NbWMo2Se8 (Pmm2)

The starting structure is that of MoSe2 (P6_3/mmc), with 1/4 of the Mo replaced by Nb and 1/4 of the Mo replaced by W in one ordered arrangement.

Method
We optimised the atoms and lattice with plane-wave PBE+D3(BJ) in VASP, keeping the symmetry.

Computing times, on virtual CPUs of a shared server
Method | k-points | One run
PBE+D3(BJ) (VASP) | 10×3×6 | 3.1 min on 6 CPUs
One run is the wall time to compute the 12-atom cell from scratch, at fixed geometry with those k-points, plus any analysis of its bands, orbitals and charges, which differs between methods.

The density of states is a broadened average over interpolated bands, and can be 20% or more from the value at the Fermi level itself. The orbitals' densities at the program's own Fermi level add up to more than the PBE+D3(BJ) density of states. Two such values in three are over 10% too low, and some by half.

Structure
data_NbWMo2Se8
_symmetry_space_group_name_H-M 'Pmm2'
_symmetry_Int_Tables_number 25
_cell_length_a 3.317
_cell_length_b 12.614
_cell_length_c 5.746
_cell_angle_alpha 90
_cell_angle_beta 90
_cell_angle_gamma 90
loop_
_atom_site_label
_atom_site_fract_x
_atom_site_fract_y
_atom_site_fract_z
Se1 0 0.1315 0.1666
Se2 0.5 0.3631 0.3362
Se3 0.5 0.1316 0.6667
Se4 0 0.3684 0.8304
Nb1 0 0.5 0.175
Mo1 0.5 0 0.3334
Mo2 0 0 0.8332
W1 0.5 0.5 0.6586

Properties
Property | PBE+D3(BJ)
Formation energy (eV/atom) | −0.686
Volume per atom (Å³) | 20.04
Density of states within 0.4 eV of E_F (states/eV per atom) | 0.26

It has no band gap in PBE+D3(BJ), and the states at the Fermi level are mainly Nb d, W d and Se p.